Computed properties of TiCrRu2N2 (P4mm)

TiCrRu2N2 was built from ZrMoRu2N2 (P4mm; itself made from TaMoN by substitution) by replacing Zr by Ti, then replacing Mo by Cr.

Method
We optimised the atoms and lattice with plane-wave LDA in VASP, keeping the symmetry. For comparison we relaxed it with the machine-learned potential PET-OMat-S.

Computing times, on virtual CPUs of a shared server
Method | k-points | One run
LDA (VASP) | 12×12×4 | 2.1 min on 2 CPUs
SCAN (VASP) | 12×12×4 | 3.2 min on 4 CPUs
PET-OMat-S | n/a | under 1 s on 1 CPU
One run is the wall time to compute the 6-atom cell from scratch, at fixed geometry with those k-points, plus any analysis of its bands, orbitals and charges, which differs between methods.

A machine-learned potential finds that this structure, once disturbed, distorts and gains at least 25 meV per atom. The density of states is a broadened average over interpolated bands, and can be 20% or more from the value at the Fermi level itself. The properties listed below are for a state with no moment on Cr.

Properties
Method | Formation energy (eV/atom) | Volume per atom (Å³) | Density of states at E_F (states/eV per atom)
LDA | −0.057 | 10.62 | 1.23
PET-OMat-S | 0.103 | 11.16 | n/a

It has no band gap in LDA, and the states at the Fermi level are mainly Ru d and Cr d.

Stability
At 0 K, PET-OMat-S finds it unstable, with imaginary vibration at the zone centre (down to 209i cm⁻¹).

Structure
The crystal is tetragonal (P4mm). Its primitive cell in extended XYZ format, in Å:
6
Lattice="2.9676 0 0 0 2.9676 0 0 0 7.2385" pbc="T T T"
N 0 0 2.624
N 1.484 1.484 4.548
Ti 1.484 1.484 6.52
Cr 0 0 0.804
Ru 0 0 4.788
Ru 1.484 1.484 2.43